Relaxed structures: BaCu2Si

One point defect at a time was put into BaCu2Si: Si interstitial; Cu interstitial. The perfect cell has 32 atoms. Its lattice was held, and the atoms relaxed.

A neutral Si interstitial in BaCu2Si (Pmmn), 32-atom cell, relaxed in r2SCAN:
33
Lattice="0 6.6258 6.084 0 -6.6258 6.084 8.3794 0 6.084" pbc="T T T"
Si 1.996 -0.031 2.174
Cu 2.031 2.037 3.37
Si 0.019 -3.382 3.695
Si 0.019 3.32 3.693
Ba 4.054 -0.031 5.238
Ba 0.298 -0.035 5.491
Ba 2.098 -3.345 6.585
Ba 2.092 3.281 6.585
Si 6.285 -0.039 7.415
Si 2.194 -0.031 8.258
Cu 4.143 -5.42 8.511
Cu 0.047 -1.269 8.511
Cu 0.047 1.206 8.511
Cu 4.142 5.357 8.511
Cu 4.356 -1.261 8.557
Cu 8.213 -1.261 8.557
Cu 4.356 1.196 8.562
Cu 8.213 1.196 8.562
Cu 6.285 -4.658 9.492
Cu 2.159 -2.1 9.453
Cu 2.159 2.037 9.454
Cu 2.031 4.525 9.453
Cu 6.285 4.595 9.492
Si 6.285 -0.03 9.74
Si 4.171 -3.382 9.779
Cu 6.285 -2.28 9.798
Cu 6.285 2.219 9.798
Si 4.17 3.32 9.777
Ba 0.135 -0.031 11.322
Ba 3.891 -0.035 11.575
Ba 6.285 -3.271 12.723
Ba 6.285 3.203 12.723
Si 6.285 -0.032 14.315

A neutral Si interstitial in BaCu2Si (Pmmn), 32-atom cell, relaxed in PBEsol:
33
Lattice="0 6.54 6.0066 0 -6.54 6.0066 8.3235 0 6.0066" pbc="T T T"
Si 1.974 -0.032 2.129
Cu 2.021 -2.065 3.359
Cu 2.021 2.001 3.359
Si 0.02 -3.345 3.665
Si 0.02 3.282 3.665
Ba 4.03 -0.032 5.163
Ba 0.33 -0.032 5.402
Ba 2.081 -3.302 6.515
Ba 2.081 3.238 6.515
Si 6.243 -0.032 7.315
Si 2.188 -0.032 8.136
Cu 4.115 -5.342 8.366
Cu 0.047 -1.262 8.366
Cu 4.327 -1.259 8.427
Cu 8.158 -1.259 8.427
Cu 0.047 1.198 8.366
Cu 4.327 1.195 8.427
Cu 8.158 1.195 8.427
Cu 4.115 5.279 8.366
Cu 6.243 -4.631 9.409
Cu 2.141 -2.065 9.366
Cu 2.141 2.001 9.366
Cu 6.243 4.568 9.409
Si 6.243 -0.031 9.649
Si 4.142 -3.345 9.672
Cu 6.243 -2.263 9.686
Cu 6.243 2.2 9.686
Si 4.142 3.282 9.672
Ba 0.131 -0.032 11.17
Ba 3.832 -0.032 11.409
Ba 6.243 -3.21 12.573
Ba 6.243 3.147 12.573
Si 6.243 -0.032 14.078

A neutral Cu interstitial in BaCu2Si (Pmmn), 32-atom cell, relaxed in r2SCAN:
33
Lattice="0 6.6258 6.084 0 -6.6258 6.084 8.3794 0 6.084" pbc="T T T"
Si 2.088 0.021 2.189
Cu 0.01 1.276 2.562
Cu 2.081 -2.046 3.451
Cu 2.102 2.103 3.458
Si 0.017 3.334 3.792
Ba 0.06 -0.134 5.401
Ba 4.078 0.162 5.424
Ba 2.214 -3.267 6.638
Ba 1.976 3.358 6.638
Cu 6.285 -1.234 6.796
Si 2.102 0.021 8.273
Cu 4.203 -1.238 8.521
Cu 8.366 -1.238 8.521
Cu 4.184 -5.401 8.617
Si 6.285 0.147 8.601
Cu 0.005 1.224 8.617
Cu 4.18 1.276 8.646
Cu 4.204 5.378 8.671
Cu 6.285 -2.117 9.395
Cu 6.285 -4.55 9.542
Cu 2.108 -2.046 9.535
Cu 2.087 2.103 9.542
Cu 6.285 2.227 9.557
Si 4.202 -3.298 9.888
Si 8.367 -3.298 9.888
Si 4.173 3.334 9.876
Cu 6.285 4.696 10.018
Ba 4.13 -0.134 11.485
Ba 0.112 0.162 11.508
Ba 6.285 2.626 12.565
Ba 6.285 -3.168 12.824
Si 6.285 -0.086 14.477
Cu 8.365 -1.247 14.755

A neutral Cu interstitial in BaCu2Si (Pmmn), 32-atom cell, relaxed in PBEsol:
33
Lattice="0 6.54 6.0066 0 -6.54 6.0066 8.3235 0 6.0066" pbc="T T T"
Si 2.074 0.021 2.159
Cu 0.008 1.271 2.499
Cu 2.067 -2.008 3.443
Cu 2.081 2.069 3.452
Si 0.006 3.293 3.78
Ba 0.047 -0.135 5.314
Ba 4.018 0.189 5.353
Ba 2.196 -3.226 6.569
Cu 6.243 -1.235 6.581
Ba 1.965 3.314 6.569
Si 2.088 0.021 8.165
Cu 4.177 -1.236 8.365
Cu 8.308 -1.236 8.365
Si 6.243 0.134 8.411
Cu 4.154 -5.323 8.483
Cu 0.008 1.217 8.483
Cu 4.154 1.271 8.505
Cu 4.177 5.295 8.541
Cu 6.243 -2.078 9.291
Cu 6.243 -4.505 9.474
Cu 2.095 -2.008 9.45
Cu 2.081 2.069 9.458
Cu 6.243 2.181 9.451
Si 4.174 -3.251 9.764
Si 8.311 -3.251 9.764
Si 4.155 3.293 9.787
Cu 6.243 4.654 9.978
Ba 4.115 -0.135 11.321
Ba 0.144 0.189 11.36
Ba 6.243 2.559 12.442
Ba 6.243 -3.118 12.667
Si 6.243 -0.096 14.327
Cu 8.308 -1.245 14.547
